Relaxed structures from a DFT study of Ru on Ge's site in Ge (Fd-3m)

They can include metastable forms and reference structures, such as a clean host or a free molecule. Learned potentials proposed many of the starting structures, and made any amorphous part.

A periodic cell (Ge53Ru), relaxed in DD-RSH-CAM:
54
Lattice="8.5147 -8.5147 0 8.5147 0 8.5147 0 -8.5147 8.5147" pbc="T T T"
Ge 7.833 -6.403 2.098
Ge 4.973 -3.548 2.133
Ge 2.114 -0.691 2.097
Ge 9.223 -10.643 3.543
Ge 6.392 -7.806 3.543
Ge 3.552 -4.968 3.555
Ge 7.815 -9.218 4.957
Ge 4.96 -6.389 4.976
Ge 10.647 -6.391 4.96
Ge 2.132 -3.562 4.977
Ge 7.812 -3.536 4.975
Ge 4.983 -0.707 4.973
Ge 9.222 -13.503 6.407
Ge 6.396 -10.635 6.376
Ge 12.064 -10.638 6.386
Ge 3.53 -7.806 6.407
Ge 9.23 -7.805 6.393
Ge 6.396 -4.972 6.386
Ge 7.813 -12.051 7.79
Ge 4.98 -9.219 7.79
Ge 10.648 -9.224 7.805
Ge 7.811 -6.388 7.805
Ge 13.479 -6.391 7.791
Ge 10.647 -3.56 7.793
Ge 4.971 -3.549 7.785
Ge 2.051 -6.468 7.881
Ge 7.887 -0.636 7.87
Ge 6.393 -13.481 9.194
Ge 12.052 -13.495 9.189
Ge 3.554 -10.643 9.195
Ge 9.23 -10.644 9.234
Ge 14.92 -10.632 9.191
Ge 6.388 -7.806 9.234
Ge 12.071 -7.806 9.234
Ge 9.23 -4.967 9.234
Ru 9.223 -16.328 9.31
Ge 10.662 -12.067 10.625
Ge 7.814 -9.221 10.643
Ge 13.499 -9.232 10.626
Ge 4.963 -6.374 10.624
Ge 10.647 -6.391 10.644
Ge 7.802 -3.541 10.626
Ge 12.068 -16.313 12.055
Ge 9.243 -13.481 12.056
Ge 14.9 -13.475 12.053
Ge 6.393 -10.642 12.068
Ge 12.079 -10.647 12.053
Ge 9.23 -7.806 12.078
Ge 13.488 -12.063 13.476
Ge 10.662 -9.231 13.471
Ge 7.802 -6.376 13.471
Ge 14.927 -16.313 14.916
Ge 12.065 -13.488 14.893
Ge 9.244 -10.625 14.917

A periodic cell (Ge53Ru, charge -1, atomic moments summing to 0.7 μB), relaxed in r2SCAN:
54
Lattice="8.5147 -8.5147 0 8.5147 0 8.5147 0 -8.5147 8.5147" pbc="T T T"
Ge 2.036 -0.631 2.05
Ge 7.879 -6.483 2.052
Ge 4.967 -3.55 2.127
Ge 9.235 -10.622 3.529
Ge 6.406 -7.792 3.531
Ge 3.549 -4.965 3.563
Ge 7.799 -9.231 4.951
Ge 4.966 -6.398 4.966
Ge 10.652 -6.383 4.954
Ge 2.118 -3.551 4.968
Ge 7.816 -3.545 4.97
Ge 4.971 -0.701 4.971
Ge 9.256 -13.493 6.421
Ge 6.389 -10.643 6.389
Ge 12.061 -10.643 6.387
Ge 3.542 -7.774 6.418
Ge 9.225 -7.806 6.377
Ge 6.388 -4.971 6.386
Ge 7.808 -12.069 7.797
Ge 4.964 -9.225 7.795
Ge 10.64 -9.223 7.804
Ge 7.808 -6.391 7.804
Ge 13.484 -6.385 7.795
Ge 4.966 -3.551 7.797
Ge 10.646 -3.548 7.797
Ge 2.142 -6.386 7.912
Ge 7.805 -0.705 7.941
Ru 9.227 -16.315 9.154
Ge 6.406 -13.504 9.22
Ge 12.091 -13.457 9.22
Ge 14.873 -10.672 9.221
Ge 3.528 -10.625 9.22
Ge 9.22 -10.646 9.233
Ge 6.384 -7.81 9.234
Ge 12.066 -7.802 9.231
Ge 9.23 -4.966 9.233
Ge 10.645 -12.068 10.642
Ge 13.486 -9.228 10.644
Ge 4.964 -6.385 10.644
Ge 7.802 -3.546 10.643
Ge 7.807 -9.223 10.65
Ge 10.642 -6.392 10.65
Ge 12.039 -16.334 12.041
Ge 9.216 -13.512 12.041
Ge 14.91 -13.491 12.076
Ge 6.385 -10.647 12.077
Ge 12.054 -10.637 12.074
Ge 9.224 -7.806 12.088
Ge 13.482 -12.064 13.477
Ge 10.643 -9.22 13.512
Ge 7.811 -6.389 13.512
Ge 14.916 -16.342 14.94
Ge 12.062 -13.484 14.902
Ge 9.206 -10.629 14.943
